Y11Co4In9 (Cmmm)

The starting structure is that of Y11Ni4In9 (Cmmm), with Ni replaced by Co.

Method
VASP relaxed the atoms and the lattice in PBE, with PBE PAW potentials (Co, Y_sv, In_d), a 520 eV cutoff, Gaussian smearing of 0.1 eV and 2×2×7 k-points along the computed cell's own vectors. The spins are collinear and spin–orbit coupling is left out, so no moment has an orbital part. An atom's moment is the part within a sphere round it, so the atoms' moments needn't add up to the cell's.

Computing times, on virtual CPUs of a shared Intel Xeon server
Method | k-points | Work | Runs | Total CPU time
PBE (VASP) | 2×2×7 | 1 cell of 24 atoms, relaxed | 4 | 6.3 h
A total includes any relaxation, mostly from another method's geometry, and further runs for band edges, spin states, other properties or references, whose cells and meshes can differ.

The PBE formation energy is against the pure elements, each relaxed by the same method, and has no fitted corrections. In a test on known compounds, such values lay typically 0.05 eV per atom from measured enthalpies, and over 0.18 in one case of ten. It doesn't show whether the crystal is stable against other compounds.

Structure
The crystal is orthorhombic (Cmmm). Its 24-atom cell in POSCAR format:
Y11Co4In9
1.0
7.2294 -10.8253 0
7.2294 10.8253 0
0 0 3.6383
Co Y In
4 11 9
Direct
0.2463 0.4488 0.5
0.7537 0.5512 0.5
0.4488 0.2463 0.5
0.5512 0.7537 0.5
0.0822 0.4172 0
0.9178 0.5828 0
0.4172 0.0822 0
0.5828 0.9178 0
0.6246 0.3754 0
0.3754 0.6246 0
0.838 0.162 0
0.162 0.838 0
0 0 0
0.3139 0.3139 0
0.6861 0.6861 0
0.8406 0.3695 0.5
0.1594 0.6305 0.5
0.3695 0.8406 0.5
0.6305 0.1594 0.5
0.0787 0.2206 0.5
0.9213 0.7794 0.5
0.2206 0.0787 0.5
0.7794 0.9213 0.5
0.5 0.5 0.5

Spin moments in μB, in the same order of atoms:
PBE: 0.02 0.02 0.02 0.02 0.00 0.00 0.00 0.00 0.00 0.00 0.00 0.00 0.00 0.00 0.00 0.00 0.00 0.00 0.00 0.00 0.00 0.00 0.00 0.00

Results
Property | Method and value
Net spin moment of the 24-atom cell | PBE gives 0.07 μB
Formation energy | PBE gives −0.459 eV/atom
Volume | PBE gives 23.73 Å³ per atom

In PBE the state given has no atom with a moment of 0.1 μB or more, and no gap or one of under 0.1 eV. Its spins started with sizes of 2.5 μB on Co. The crystal was first relaxed from a start with parallel spins, and two other patterns of signs were then tried at that geometry. Both ended with much the same moments as the first. An order that wasn't tried may lie lower. The relaxation kept the symmetry of the atoms and their starting spins. Any distortions of under 0.02 Å were then averaged out.

Experiment
The measured lattice constant c is 3.6285 Å at 295 K (Baran et al., 2019), while PBE gives 3.638 Å. The measured lattice constant a is 14.386 Å at 295 K (Baran et al., 2019), while PBE gives 14.459 Å. The measured lattice constant b is 21.576 Å at 295 K (Baran et al., 2019), while PBE gives 21.651 Å.